Relaxed structures: Ba2SrTi3O9

In Ba2SrTi3O9, a fraction x of the Ti atoms was replaced by Hf. Every composition used one cell of 15 atoms with 3 of these sites, and the atoms and the lattice relaxed.

Ba2SrHfTi2O9 (Cmmm), unstable to distortion according to a learned potential, relaxed in PBEsol (VASP):
{"group": "Cmmm", "cell": {"a": 5.667, "b": 16.972, "c": 4.026}, "sites": [["Ba", "4j", 0, 0.1704, 0.5], ["Hf", "2a", 0, 0, 0], ["O", "2d", 0, 0, 0.5], ["O", "4e", 0.25, 0.25, 0], ["O", "4j", 0, 0.3336, 0.5], ["O", "8p", 0.2388, 0.4153, 0], ["Sr", "2c", 0, 0.5, 0.5], ["Ti", "4i", 0, 0.3336, 0]]}

Ba2SrHf2TiO9 (Cmmm), unstable to distortion according to a learned potential, relaxed in r2SCAN (VASP):
{"group": "Cmmm", "cell": {"a": 5.772, "b": 17.302, "c": 4.102}, "sites": [["Ba", "4j", 0, 0.1617, 0.5], ["Hf", "4i", 0, 0.3357, 0], ["O", "2d", 0, 0, 0.5], ["O", "4e", 0.25, 0.25, 0], ["O", "4j", 0, 0.3407, 0.5], ["O", "8p", 0.2443, 0.0793, 0], ["Sr", "2c", 0, 0.5, 0.5], ["Ti", "2a", 0, 0, 0]]}

Ba2SrHf2TiO9 (Cmmm), unstable to distortion according to a learned potential, relaxed in PBEsol (VASP):
{"group": "Cmmm", "cell": {"a": 5.748, "b": 17.228, "c": 4.085}, "sites": [["Ba", "4j", 0, 0.161, 0.5], ["Hf", "4i", 0, 0.3357, 0], ["O", "2d", 0, 0, 0.5], ["O", "4e", 0.25, 0.25, 0], ["O", "4j", 0, 0.3416, 0.5], ["O", "8p", 0.2434, 0.0793, 0], ["Sr", "2c", 0, 0.5, 0.5], ["Ti", "2a", 0, 0, 0]]}

Ba2SrHf3O9 (Cmmm), relaxed in r2SCAN (VASP):
{"group": "Cmmm", "cell": {"a": 5.864, "b": 17.575, "c": 4.144}, "sites": [["Ba", "4j", 0, 0.1663, 0.5], ["Hf", "2a", 0, 0, 0], ["Hf", "4i", 0, 0.3344, 0], ["O", "2d", 0, 0, 0.5], ["O", "4e", 0.25, 0.25, 0], ["O", "4j", 0, 0.3362, 0.5], ["O", "8p", 0.2473, 0.4179, 0], ["Sr", "2c", 0, 0.5, 0.5]]}
